Relaxed structures: Ba3CdF8

A uniaxial stress strained Ba3CdF8 along [100]. Positive strain is tensile. Indices refer to the conventional cell of the ordered crystal (Pm). The atoms and the rest of the lattice relaxed, so that the only stress is the imposed one.

Ba3CdF8 (Pm), -1.2% uniaxial strain along [100], relaxed in PBEsol (GPAW):
{"group": "Pm", "cell": {"a": 6.534, "b": 3.988, "c": 7.557, "beta": 93.28}, "sites": [["Ba", "1a", 0.2337, 0, 0.8753], ["Ba", "1b", 0.2689, 0.5, 0.397], ["Ba", "1b", 0.7391, 0.5, 0.1071], ["Cd", "1a", 0.7674, 0, 0.5851], ["F", "1a", 0.4198, 0, 0.5758], ["F", "1a", 0.4736, 0, 0.1838], ["F", "1a", 0.8201, 0, 0.8759], ["F", "1a", 0.965, 0, 0.3497], ["F", "1b", 0.0366, 0.5, 0.6643], ["F", "1b", 0.1226, 0.5, 0.0775], ["F", "1b", 0.4774, 0.5, 0.8543], ["F", "1b", 0.6758, 0.5, 0.4541]]}

Ba3CdF8 (Pm), +1.2% uniaxial strain along [100], relaxed in PBEsol (GPAW):
{"group": "Pm", "cell": {"a": 6.692, "b": 3.97, "c": 7.496, "beta": 93.86}, "sites": [["Ba", "1a", 0.2317, 0, 0.8753], ["Ba", "1b", 0.2729, 0.5, 0.3962], ["Ba", "1b", 0.7409, 0.5, 0.1073], ["Cd", "1a", 0.7672, 0, 0.5823], ["F", "1a", 0.4235, 0, 0.5772], ["F", "1a", 0.4737, 0, 0.1856], ["F", "1a", 0.8225, 0, 0.8742], ["F", "1a", 0.961, 0, 0.3475], ["F", "1b", 0.042, 0.5, 0.6608], ["F", "1b", 0.1175, 0.5, 0.0774], ["F", "1b", 0.4724, 0.5, 0.861], ["F", "1b", 0.6746, 0.5, 0.4553]]}

Ba3CdF8 (Pm), +2.4% uniaxial strain along [100], relaxed in PBEsol (GPAW):
{"group": "Pm", "cell": {"a": 6.772, "b": 3.965, "c": 7.464, "beta": 94.17}, "sites": [["Ba", "1a", 0.231, 0, 0.8754], ["Ba", "1b", 0.2753, 0.5, 0.3958], ["Ba", "1b", 0.742, 0.5, 0.1074], ["Cd", "1a", 0.7669, 0, 0.5809], ["F", "1a", 0.4251, 0, 0.5779], ["F", "1a", 0.4736, 0, 0.1868], ["F", "1a", 0.8235, 0, 0.8733], ["F", "1a", 0.9577, 0, 0.3456], ["F", "1b", 0.0451, 0.5, 0.659], ["F", "1b", 0.1156, 0.5, 0.0775], ["F", "1b", 0.4701, 0.5, 0.8643], ["F", "1b", 0.6741, 0.5, 0.4561]]}

Ba3CdF8 (Pm), +2.4% uniaxial strain along [100], other dimensions held, relaxed in PBEsol (GPAW):
{"group": "Pm", "cell": {"a": 6.772, "b": 3.978, "c": 7.529, "beta": 93.66}, "sites": [["Ba", "1a", 0.2312, 0, 0.8751], ["Ba", "1b", 0.274, 0.5, 0.3952], ["Ba", "1b", 0.741, 0.5, 0.1068], ["Cd", "1a", 0.7658, 0, 0.5808], ["F", "1a", 0.4238, 0, 0.5767], ["F", "1a", 0.4743, 0, 0.1856], ["F", "1a", 0.8229, 0, 0.8712], ["F", "1a", 0.9587, 0, 0.3479], ["F", "1b", 0.048, 0.5, 0.6601], ["F", "1b", 0.1151, 0.5, 0.0783], ["F", "1b", 0.4705, 0.5, 0.8662], ["F", "1b", 0.6747, 0.5, 0.4559]]}
